Computed properties of CrMnRuAs (F-43m)

The starting structure is a calculated one from the Open Quantum Materials Database.

Method
Structure relaxed by r2SCAN in the program VASP. Also run on that structure: BEEF-vdW (VASP). Relaxed separately: the machine-learned potential PET-OMat-S.

Computing times, on virtual CPUs of a shared AMD EPYC server
Method | k-points | One run
r2SCAN (VASP) | 11×11×11 | not given
r2SCAN (GPAW) | 11×11×11 | 3.1 min on 8 CPUs
BEEF-vdW (VASP) | 11×11×11 | not given
HSE06 (VASP) | 10×10×10 | not given
PET-OMat-S | n/a | under 1 s on 1 CPU
PBEsol+DMFT (w2dynamics) | 10×10×10 | not given
One run is the wall time to compute the 4-atom cell from scratch, at fixed geometry with those k-points, plus any analysis of its bands, orbitals and charges, which differs between methods. HSE06 (VASP) takes its exact exchange from every second k-point along each axis. DMFT's k-points and times are for primitive cells, which can have fewer atoms, and one run covers its bands and all the iterations of its loop.

r2SCAN tends to overstate a metal's moments. The formation energy's elemental references include antiferromagnetic fcc Mn. The Fermi velocity is from interpolated bands, which at times puts it 10 to 20% too low. BEEF-vdW is a GGA with nonlocal correlation for dispersion forces, fitted with surface chemistry in mind. The density of states is a broadened average over interpolated bands, and can be 20% or more from the value at the Fermi level itself. Bulk CrMnRuAs was computed with parallel spins. At its relaxed geometry under PBEsol, one antiparallel start ends about 25 meV per magnetic atom higher, and no other order was tried. That test may not hold for r2SCAN, which finds much larger moments.

Structure
The crystal is cubic (F-43m). Its primitive cell in POSCAR format:
CrMnRuAs
1.0
0 3.0669 3.0669
3.0669 0 3.0669
3.0669 3.0669 0
Cr Mn As Ru
1 1 1 1
Direct
0 0 0
0.75 0.75 0.75
0.25 0.25 0.25
0.5 0.5 0.5

Properties
Property | Method and value
Formation energy (eV/atom) | r2SCAN gives 0.003, PET-OMat-S gives −0.059
Spin moment per atom (μB) | r2SCAN gives 1.99, BEEF-vdW gives 1.58
Volume per atom (Å³) | r2SCAN gives 14.42, PET-OMat-S gives 12.94
Bulk modulus (GPa) | PET-OMat-S gives 128
Density of states at E_F (states/eV per atom) | r2SCAN gives 0.45, BEEF-vdW gives 1.65
Mean Fermi velocity (10⁵ m/s) | r2SCAN gives 3.0, BEEF-vdW gives 1.8

It has no band gap in r2SCAN, and the states at the Fermi level are mainly Ru d and Cr d. Dynamical mean-field theory (PBEsol+DMFT in w2dynamics; U = 4.5 eV and J = 0.7 eV on Cr d; U = 6 eV and J = 0.76 eV on Mn d; U = 4.7 eV and J = 0.62 eV on Ru d; a static U of 2 eV on As p) describes the paramagnet at 600 K. Such results depend on U and J, and some true Mott insulators stay metals. The paramagnet is a bad metal, in which d electrons of Cr and Mn scatter too strongly to form quasiparticles, so it has no mass enhancement. It has unscreened d moments of up to 3.4 μB.

Stability
At 0 K, PBEsol in the program GPAW finds no imaginary vibration at the zone centre.